Computed properties of BaPbCl4 (P4/mmm)

The starting structure is a calculated one from the Alexandria database (agm003739784).

Method
Our DFT code relaxed the cell in r2SCAN, with our DFT code's soft PAW datasets, plane waves to 500 eV, Gaussian smearing of 0.02 eV. That geometry also served for the hybrid HSE06 (VASP) and the hybrid DD-RSH-CAM+SOC (our DFT code). A copy was also relaxed with PBEsol (our DFT code).

Computing times, on virtual CPUs of a shared AMD EPYC server
Method | k-points | One run
r2SCAN (our DFT code) | 5×5×4 | 21 s on 1 CPU
PBEsol (our DFT code) | 5×5×4 | 10 s on 1 CPU
r2SCAN-L (VASP) | 5×5×4 | not given
rSCAN (VASP) | 5×5×4 | not given
HSE06 (VASP) | 3×3×2 | not given
DD-RSH-CAM+SOC (our DFT code) | 3×3×2 | 2 min on 2 CPUs
HSE06+BSE (VASP) | 6×6×4 | not given
One run is the wall time to compute the 6-atom cell from scratch, at fixed geometry with those k-points, plus any analysis of its bands, orbitals and charges, which differs between methods. One run of DD-RSH-CAM+SOC (our DFT code) leaves out the run for its permittivity. The time of a method with +BSE in its name includes its semilocal bands and screening, but not the run whose gap it borrows.

DD-RSH-CAM is a range-separated dielectric-dependent hybrid on PBE, with full exact exchange at short range and a share 1/ε∞ at long range. Its range is here the published mean, and isn't fitted. By the cell's electronic permittivity in r2SCAN, 1/ε∞ is 28.9%.

Structure
The crystal is tetragonal, P4/mmm (No. 123), with a = 5.063 Å, c = 7.193 Å. Its sites are Cl 4i (0, 1/2, 0.260); Ba 1a (0, 0, 0); Pb 1d (1/2, 1/2, 1/2). Ba has 8 Cl at 3.15 Å; Pb has 8 Cl at 3.06 Å.

Properties
Band gap (eV): r2SCAN gives 3.69, HSE06 gives 4.28, PBEsol gives 3.11, DD-RSH-CAM+SOC gives 5.03
Formation energy (eV/atom): r2SCAN gives −2.161, PBEsol gives −1.923
Volume per atom (Å³): r2SCAN gives 30.73, PBEsol gives 29.49
Bulk modulus (GPa): PBEsol gives 38
Harmonic-mean electron mass (m_e): r2SCAN gives 0.461, PBEsol gives 0.433
Harmonic-mean hole mass (m_e): r2SCAN gives 1.50, PBEsol gives 1.40
Long-wavelength refractive index: r2SCAN gives 1.86, PBEsol gives 1.96
Shear modulus (GPa): PBEsol gives 12
Debye temperature from elasticity (K): PBEsol gives 178
Highest TO phonon at Γ (cm⁻¹): r2SCAN gives 202, PBEsol gives 201

In r2SCAN the gap is indirect; the valence edge is mainly Cl p; the conduction edge is mainly Pb p. Excitons were added by the Bethe-Salpeter equation (HSE06+BSE, in VASP), on PBEsol bands moved rigidly to the gap of HSE06. The equation's k-mesh and limited bands can put its refractive index 5% off, or 10% near the absorption edge. HSE06's gap is often 1 to 3 eV too narrow in a wide-gap crystal, and about 1 eV in a thin film, which puts the excitons too low by as much, and an index up to 15% too high. In HSE06+BSE, the mean refractive index at 589 nm is 2.16. The cohesive energies that follow leave out zero-point motion and spin-orbit coupling. Auxiliary-field quantum Monte Carlo (AFQMC, in our DFT code with VASP) gives a cohesive energy of 3.93 ± 0.12 eV/atom at the r2SCAN geometry, while PBEsol gives 3.89, r2SCAN gives 3.83, Hartree-Fock gives 2.77 and the RPA on Hartree-Fock's orbitals gives 3.70.

Stability
At 0 K, r2SCAN finds a vibration that is very soft or unstable, though PBEsol finds no imaginary vibration at the zone centre.